Relaxed structures: B12P6As3BiSb2

One point defect at a time was put into B12P6As3BiSb2: B vacancy (site 4 of 9); B vacancy (site 7 of 9); As-on-B antisite (site 9 of 9). The perfect cell has 24 atoms. Its lattice was held, and the atoms relaxed.

A neutral B vacancy (site 4 of 9) in B12P6As3BiSb2 (Pm), 24-atom cell, relaxed in r2SCAN (VASP):
23
Lattice="4.8114 0 -3.3764 0 6.7701 0 4.8115 0 6.7531" pbc="T T T"
B 3.769 1.526 -1.698
Bi 2.644 3.674 -1.707
P 4.793 1.6 0.018
B 0.949 3.396 -0.015
B 5.75 3.354 0.023
B 5.977 6.728 0.019
B 1.175 6.754 -0.016
P 4.823 5.077 0.14
B 3.676 1.574 1.694
Sb 2.369 3.377 1.693
Sb 7.214 3.365 1.709
B 3.707 5.16 1.727
As 2.389 6.741 1.695
As 7.229 6.758 1.692
B 5.974 0.021 3.367
P 4.794 1.654 3.378
B 5.767 3.402 3.384
P 4.802 5.13 3.377
As 7.19 0.046 5.044
B 3.713 5.164 5.027
B 3.722 1.57 5.066
P 4.846 5.09 6.609
P 4.823 1.627 6.732

A neutral B vacancy (site 4 of 9) in B12P6As3BiSb2 (Pm), 24-atom cell, relaxed in PBEsol (GPAW):
23
Lattice="4.7903 0 -3.3644 0 6.7468 0 4.7905 0 6.7291" pbc="T T T"
B 3.753 1.529 -1.693
Bi 2.642 3.667 -1.699
P 4.771 1.597 0.019
B 5.729 3.343 0.02
B 0.951 3.383 -0.015
B 1.168 6.73 -0.015
B 5.945 6.707 0.016
P 4.793 5.063 0.126
B 3.661 1.573 1.689
Sb 2.36 3.363 1.687
Sb 7.182 3.353 1.702
B 3.686 5.137 1.72
As 2.375 6.72 1.69
As 7.192 6.734 1.685
B 5.946 0.017 3.355
P 4.775 1.647 3.368
B 5.748 3.388 3.372
P 4.784 5.111 3.366
As 7.169 0.031 5.027
B 3.704 1.568 5.048
B 3.693 5.142 5.011
P 4.818 5.077 6.598
P 4.804 1.622 6.706

A neutral B vacancy (site 7 of 9) in B12P6As3BiSb2 (Pm), 24-atom cell, relaxed in r2SCAN (VASP):
23
Lattice="4.8114 0 -3.3764 0 6.7701 0 4.8115 0 6.7531" pbc="T T T"
As 2.401 0 -1.68
B 3.761 1.541 -1.698
B 3.761 5.229 -1.698
Bi 2.344 3.385 -1.463
B 5.804 3.385 -0.074
B 1.194 0 -0.002
B 6.028 0 -0.017
P 4.84 1.623 -0.025
P 4.84 5.148 -0.025
Sb 2.417 3.385 1.541
As 2.444 0 1.67
As 7.207 0 1.678
B 3.747 1.591 1.67
Sb 7.231 3.385 1.704
B 3.747 5.179 1.67
B 6 0 3.38
P 9.587 1.536 3.378
P 4.797 1.637 3.385
B 5.747 3.385 3.405
P 4.797 5.133 3.385
P 9.587 5.234 3.378
B 3.72 1.564 5.081
B 3.72 5.206 5.081

A neutral B vacancy (site 7 of 9) in B12P6As3BiSb2 (Pm), 24-atom cell, relaxed in PBEsol (GPAW):
23
Lattice="4.7903 0 -3.3644 0 6.7468 0 4.7905 0 6.7291" pbc="T T T"
As 2.395 0 -1.678
B 3.745 1.547 -1.692
B 3.745 5.2 -1.692
Bi 2.316 3.373 -1.454
B 5.781 3.373 -0.066
B 1.19 0 -0.003
B 5.996 0 -0.016
P 4.815 1.62 -0.021
P 4.815 5.127 -0.021
Sb 2.4 3.373 1.546
As 2.429 0 1.665
As 7.177 0 1.673
B 3.726 1.591 1.666
Sb 7.202 3.373 1.697
B 3.726 5.156 1.666
B 5.972 0 3.367
P 9.556 1.546 3.364
P 4.777 1.631 3.37
B 5.727 3.373 3.384
P 4.777 5.115 3.37
P 9.556 5.201 3.364
B 3.707 1.566 5.06
B 3.707 5.181 5.06

A neutral As-on-B antisite (site 9 of 9) in B12P6As3BiSb2 (Pm), 24-atom cell, relaxed in r2SCAN (VASP) (doubtful: the cell, or its vacuum, may be too small for this result):
24
Lattice="4.8114 0 -3.3764 0 6.7701 0 4.8115 0 6.7531" pbc="T T T"
B 3.728 1.488 -1.728
Bi 2.437 3.385 -1.678
B 3.728 5.283 -1.728
B 1.214 0 0.003
B 6.092 0 0.044
P 4.617 1.207 0.004
P 0.032 1.624 0.017
As 5.642 3.385 -0.013
P 0.032 5.146 0.017
P 4.617 5.563 0.004
B 0.961 3.385 0.053
Sb 2.56 3.385 1.558
As 2.376 0 1.732
As 7.283 0 1.706
B 3.712 1.517 1.714
B 3.712 5.253 1.714
Sb 7.345 3.385 1.796
B 5.988 0 3.345
B 5.771 3.385 3.33
P 4.82 1.638 3.357
P 4.82 5.132 3.357
As 7.173 0 5.012
B 3.785 1.567 5.075
B 3.785 5.203 5.075

A neutral As-on-B antisite (site 9 of 9) in B12P6As3BiSb2 (Pm), 24-atom cell, relaxed in PBEsol (GPAW) (doubtful: the cell, or its vacuum, may be too small for this result):
24
Lattice="4.7903 0 -3.3644 0 6.7468 0 4.7905 0 6.7291" pbc="T T T"
B 3.71 1.486 -1.72
Bi 2.422 3.373 -1.673
B 3.71 5.261 -1.72
B 1.203 0 0.001
B 6.054 0 0.045
P 4.614 1.253 0.005
P 0.03 1.618 0.018
As 5.608 3.373 -0.012
P 0.03 5.129 0.018
P 4.614 5.494 0.005
B 0.948 3.373 0.059
Sb 2.566 3.373 1.533
As 2.356 0 1.717
As 7.247 0 1.702
B 3.694 1.51 1.712
B 3.694 5.236 1.712
Sb 7.332 3.373 1.807
B 5.961 0 3.332
P 4.799 1.628 3.344
B 5.74 3.373 3.309
P 4.799 5.118 3.344
As 7.137 0 5
B 3.77 1.562 5.054
B 3.77 5.185 5.054
